Relaxed structures: MnCoB2

One point defect at a time was put into MnCoB2: B vacancy (site 2 of 2); Mn vacancy; Co-on-Mn antisite. The perfect cell has 32 atoms. Its lattice was held, and the atoms relaxed.

A neutral B vacancy (site 2 of 2) in MnCoB2 (I-4m2), 32-atom cell, spin-polarized, relaxed in PBEsol:
31
Lattice="-5.8358 0 0 0 5.8358 0 1.4589 1.4589 -7.3267" pbc="T T T"
Mn -4.387 2.922 -6.522
Mn -1.449 2.921 -6.519
Mn -4.387 5.833 -6.52
Mn -1.449 5.832 -6.523
B -2.918 1.459 -5.969
B 0 1.459 -5.963
B -2.918 4.377 -5.946
B -2.917 2.926 -4.907
B 0 2.961 -4.942
B -2.919 5.828 -4.907
B 0.001 5.793 -4.942
Co -4.378 1.459 -4.466
Co -1.458 1.457 -4.466
Co -4.431 4.377 -4.465
Co -1.404 4.379 -4.464
Co -2.919 2.917 -2.862
Co 0.001 2.917 -2.86
Co -2.918 5.836 -2.86
Co 0 5.836 -2.859
B -4.378 1.46 -2.414
B -1.458 1.457 -2.419
B -4.381 4.376 -2.415
B -1.455 4.379 -2.42
B -2.918 1.459 -1.359
B 0 1.459 -1.361
B -2.918 4.377 -1.364
B 0 4.377 -1.355
Mn -4.377 2.918 -0.793
Mn -1.459 2.918 -0.806
Mn -4.377 5.836 -0.798
Mn -1.459 5.836 -0.8

A neutral Mn vacancy in MnCoB2 (I-4m2), 32-atom cell, spin-polarized, relaxed in PBEsol:
31
Lattice="-5.8358 0 0 0 5.8358 0 1.4589 1.4589 -7.3267" pbc="T T T"
Mn -4.378 2.92 -6.493
Mn -4.379 5.835 -6.517
Mn -1.458 5.835 -6.508
B -2.896 1.474 -5.971
B -0.023 1.475 -5.972
B -2.896 4.362 -5.97
B -0.024 4.36 -5.973
B -2.921 2.919 -4.946
B 0.003 2.916 -4.943
B -2.879 5.835 -4.915
B -0.04 5.837 -4.912
Co -4.375 1.412 -4.461
Co -1.459 1.541 -4.489
Co -1.456 4.293 -4.489
Co -4.381 4.426 -4.461
Co -2.939 2.924 -2.872
Co 0.02 2.916 -2.86
Co -2.909 5.83 -2.869
Co -0.007 5.838 -2.857
B -4.383 1.449 -2.404
B -1.452 1.471 -2.413
B -4.373 4.387 -2.403
B -1.462 4.365 -2.412
B -2.916 1.46 -1.393
B -0.001 4.376 -1.356
B -0.001 1.46 -1.327
B -2.917 4.377 -1.347
Mn -4.354 2.913 -0.791
Mn -1.483 2.915 -0.794
Mn -4.354 5.84 -0.785
Mn -1.479 5.839 -0.796

A neutral Co-on-Mn antisite in MnCoB2 (I-4m2), 32-atom cell, spin-polarized, relaxed in PBEsol:
32
Lattice="-5.8358 0 0 0 5.8358 0 1.4589 1.4589 -7.3267" pbc="T T T"
Mn -4.377 2.919 -6.53
Co -1.459 2.918 -6.538
Mn -4.377 5.835 -6.524
Mn -1.459 5.835 -6.532
B -2.918 1.457 -5.957
B 0.001 1.457 -5.96
B -2.918 4.379 -5.96
B 0 4.379 -5.96
B -2.92 2.918 -4.906
B 0.002 2.917 -4.908
B -2.911 5.835 -4.908
B -0.007 5.837 -4.91
Co -4.375 1.454 -4.463
Co -1.459 1.476 -4.463
Co -4.378 4.381 -4.464
Co -1.457 4.359 -4.464
Co -2.922 2.919 -2.864
Co 0.005 2.917 -2.869
Co -2.922 5.835 -2.865
Co 0.004 5.837 -2.871
B -4.375 1.456 -2.412
B -1.461 1.46 -2.415
B -4.376 4.38 -2.413
B -1.46 4.377 -2.416
B -2.918 1.459 -1.361
B 0 1.459 -1.367
B -2.918 4.377 -1.364
B 0 4.377 -1.369
Mn -4.385 2.921 -0.8
Mn -1.451 2.921 -0.799
Mn -4.386 5.832 -0.794
Mn -1.45 5.832 -0.801
